Relaxed structures: LaIr3GeSi

The Si and Ge atoms of LaIr3GeSi were arranged in different patterns on the sites that they share. All patterns used one cell of 12 atoms with 4 of these sites, and the atoms and the lattice relaxed.

LaIr3GeSi (P-6m2), relaxed in PBEsol (Quantum ESPRESSO):
{"group": "P-6m2", "cell": {"a": 5.604, "c": 3.744}, "sites": [["Ge", "1c", "1/3", "2/3", 0], ["Ir", "3k", 0.1639, 0.3278, 0.5], ["La", "1e", "2/3", "1/3", 0], ["Si", "1a", 0, 0, 0]]}
